Relaxed structures: Sc6Ru5Ge

One point defect at a time was put into Sc6Ru5Ge: Sc vacancy (next to 2 Ge, 6 Ru and 6 Sc); Sc-on-Ru antisite (site 2 of 3); Ge-on-Ru antisite (site 3 of 3). The perfect cell has 24 atoms. Its lattice was held, and the atoms relaxed.

Sc6Ru5Ge (Immm), relaxed in PBEsol:
{"group": "Immm", "cell": {"a": 4.474, "b": 6.447, "c": 13.452}, "sites": [["Ge", "2c", 0, 0, 0.5], ["Ru", "2b", 0, 0.5, 0.5], ["Ru", "4i", 0, 0, 0.1675], ["Ru", "4j", 0, 0.5, 0.1623], ["Sc", "4g", 0, 0.2362, 0], ["Sc", "8l", 0, 0.2565, 0.329]]}

A neutral Sc vacancy (next to 2 Ge, 6 Ru and 6 Sc) in Sc6Ru5Ge (Immm), 24-atom cell, relaxed in r2SCAN:
23
Lattice="-2.2581 -3.2534 6.7814 2.2581 3.2534 6.7814 -4.5162 6.5067 0" pbc="T T T"
Sc -2.332 1.73 2.15
Ru -0.112 0.127 2.179
Sc -2.332 4.974 2.334
Sc -0.122 1.768 4.442
Ru -2.356 3.305 4.509
Sc -4.628 4.904 4.497
Ru -2.407 6.583 4.549
Ru -2.296 0.021 4.613
Ge -2.493 -1.704 6.779
Ge -0.045 0.144 6.779
Sc -2.472 1.65 6.779
Ru -0.086 3.256 6.779
Ru -4.649 3.402 6.779
Sc -2.344 4.824 6.779
Sc -2.238 8.3 6.779
Ru -2.296 0.021 8.944
Ru -2.356 3.305 9.048
Ru -2.407 6.583 9.009
Sc -0.122 1.768 9.115
Sc -4.628 4.904 9.06
Sc -2.332 4.974 11.224
Ru -0.112 0.127 11.379
Sc -2.332 1.73 11.408

A neutral Sc vacancy (next to 2 Ge, 6 Ru and 6 Sc) in Sc6Ru5Ge (Immm), 24-atom cell, relaxed in PBEsol:
23
Lattice="-2.2372 -3.2236 6.726 2.2372 3.2236 6.726 -4.4744 6.4473 0" pbc="T T T"
Sc -2.31 1.72 2.127
Ru -0.111 0.123 2.16
Sc -2.311 4.924 2.311
Sc -0.121 1.746 4.411
Ru -2.335 3.276 4.473
Sc -4.585 4.863 4.458
Ru -2.385 6.521 4.505
Ru -2.275 0.026 4.563
Ge -2.457 -1.661 6.723
Ge -0.055 0.135 6.723
Sc -2.459 1.623 6.723
Ru -0.084 3.218 6.723
Ru -4.605 3.382 6.723
Sc -2.318 4.791 6.723
Sc -2.212 8.207 6.723
Ru -2.275 0.026 8.884
Ru -2.385 6.521 8.941
Sc -0.121 1.746 9.036
Ru -2.335 3.276 8.973
Sc -4.585 4.863 8.988
Sc -2.311 4.924 11.135
Ru -0.111 0.123 11.286
Sc -2.31 1.72 11.319

A neutral Sc-on-Ru antisite (site 2 of 3) in Sc6Ru5Ge (Immm), 24-atom cell, relaxed in r2SCAN:
24
Lattice="-2.2581 -3.2534 6.7814 2.2581 3.2534 6.7814 -4.5162 6.5067 0" pbc="T T T"
Ru 0 0 2.269
Sc -2.148 1.662 2.302
Sc -2.368 4.845 2.302
Ru -2.346 -0.006 4.489
Sc 0.009 1.622 4.487
Ru -2.258 3.253 4.505
Sc -4.525 4.885 4.487
Ru -2.17 6.513 4.489
Sc -2.257 1.662 6.675
Sc -2.259 4.845 6.675
Sc -2.257 -1.715 6.772
Ge 0 0 6.829
Ru -0.037 3.232 6.834
Ru -4.479 3.275 6.834
Sc -2.259 8.222 6.772
Ru -2.245 0.058 8.987
Ru -2.271 6.449 8.987
Sc 0.107 1.61 9.108
Sc -2.258 3.253 9.115
Sc -4.623 4.896 9.108
Ru 0 0 11.318
Sc -2.249 1.45 11.34
Sc -2.267 5.056 11.34
Ge -2.258 3.253 13.507

A neutral Sc-on-Ru antisite (site 2 of 3) in Sc6Ru5Ge (Immm), 24-atom cell, relaxed in PBEsol:
24
Lattice="-2.2372 -3.2236 6.726 2.2372 3.2236 6.726 -4.4744 6.4473 0" pbc="T T T"
Ru 0 0 2.251
Sc -2.13 1.649 2.282
Sc -2.344 4.798 2.282
Ru -2.32 -0.006 4.455
Sc 0.009 1.605 4.454
Ru -2.237 3.224 4.469
Sc -4.483 4.842 4.454
Ru -2.154 6.453 4.455
Sc -2.235 1.641 6.62
Sc -2.239 4.806 6.62
Sc -2.236 -1.693 6.717
Sc -2.238 8.14 6.717
Ge 0 0 6.773
Ru -4.438 3.243 6.779
Ru -0.036 3.204 6.779
Ru -2.224 0.056 8.916
Ru -2.25 6.391 8.916
Sc 0.103 1.594 9.033
Sc -2.237 3.224 9.029
Sc -4.577 4.854 9.033
Ru 0 0 11.226
Sc -2.229 1.448 11.246
Sc -2.245 5 11.246
Ge -2.237 3.224 13.397

A neutral Ge-on-Ru antisite (site 3 of 3) in Sc6Ru5Ge (Immm), 24-atom cell, relaxed in r2SCAN (doubtful: the result may have an error that comes from the set-up or the analysis):
24
Lattice="-2.2581 -3.2534 6.7814 2.2581 3.2534 6.7814 -4.5162 6.5067 0" pbc="T T T"
Sc -2.257 1.664 2.228
Ru -0.037 0.02 2.297
Sc -2.258 4.949 2.335
Ge -2.258 0 4.359
Sc 0.042 1.683 4.497
Ru -2.258 3.223 4.508
Sc -4.472 4.808 4.474
Ru -2.258 6.507 4.613
Sc -2.264 -1.662 6.792
Sc -2.252 1.662 6.792
Ru -4.516 3.253 6.801
Ru 0 3.253 6.787
Sc -2.24 4.726 6.801
Ge -4.389 6.437 6.831
Ge -0.127 6.576 6.831
Sc -2.276 8.288 6.801
Ru -2.258 0 9.01
Sc -0.001 1.589 9.01
Ru -2.258 6.507 8.969
Ru -2.221 3.233 9.078
Sc -4.516 4.811 9.116
Ru 0 0.031 11.289
Sc -2.3 1.571 11.278
Sc -2.302 4.952 11.256

A neutral Ge-on-Ru antisite (site 3 of 3) in Sc6Ru5Ge (Immm), 24-atom cell, relaxed in PBEsol (doubtful: the result may have an error that comes from the set-up or the analysis):
24
Lattice="-2.2372 -3.2236 6.726 2.2372 3.2236 6.726 -4.4744 6.4473 0" pbc="T T T"
Sc -2.236 1.648 2.214
Ru -0.036 0.02 2.28
Sc -2.236 4.898 2.311
Ge -2.237 0 4.337
Sc -4.431 4.768 4.44
Sc 0.041 1.665 4.462
Ru -2.237 3.19 4.471
Ru -2.237 6.447 4.577
Sc -2.242 -1.641 6.735
Sc -2.233 1.641 6.735
Ru -4.474 3.224 6.746
Ru 0 3.224 6.733
Sc -2.223 4.688 6.745
Sc -2.251 8.207 6.745
Ge -4.352 6.388 6.766
Ge -0.122 6.507 6.766
Ru -2.237 0 8.934
Sc -0.001 1.576 8.94
Ru -2.237 6.447 8.895
Ru -2.201 3.204 9.006
Sc -4.475 4.773 9.037
Ru 0 0.034 11.197
Sc -2.278 1.559 11.187
Sc -2.28 4.903 11.166
